Relaxed structures: CuBr

In CuBr, one Br atom in 16 was replaced by S or I. All runs used one cell of 32 atoms, in which the atoms and the lattice relaxed.

S substituting for Br in CuBr (F-43m), 1 in 16, relaxed in r2SCAN (VASP):
{"group": "I-43m", "cell": {"a": 11.263}, "sites": [["Br", "6b", 0, 0, 0.5], ["Br", "24g", 0.0032, 0.2491, 0.7509], ["Cu", "8c", 0.1108, 0.1108, 0.8892], ["Cu", "24g", 0.1253, 0.1253, 0.3727], ["S", "2a", 0, 0, 0]]}

S substituting for Br in CuBr (F-43m), 1 in 16, relaxed in PBE (VASP):
{"group": "I-43m", "cell": {"a": 11.403}, "sites": [["Br", "6b", 0, 0, 0.5], ["Br", "24g", 0.0025, 0.2491, 0.7509], ["Cu", "8c", 0.1105, 0.1105, 0.8895], ["Cu", "24g", 0.1256, 0.1256, 0.3731], ["S", "2a", 0, 0, 0]]}

I substituting for Br in CuBr (F-43m), 1 in 16, relaxed in r2SCAN (VASP):
{"group": "I-43m", "cell": {"a": 11.359}, "sites": [["Br", "6b", 0, 0, 0.5], ["Br", "24g", 0.0008, 0.2525, 0.7475], ["Cu", "8c", 0.1299, 0.1299, 0.8701], ["Cu", "24g", 0.123, 0.123, 0.3723], ["I", "2a", 0, 0, 0]]}

I substituting for Br in CuBr (F-43m), 1 in 16, relaxed in PBE (VASP):
{"group": "I-43m", "cell": {"a": 11.498}, "sites": [["Br", "6b", 0, 0, 0.5], ["Br", "24g", 0.0005, 0.2521, 0.7479], ["Cu", "8c", 0.1293, 0.1293, 0.8707], ["Cu", "24g", 0.1235, 0.1235, 0.3732], ["I", "2a", 0, 0, 0]]}
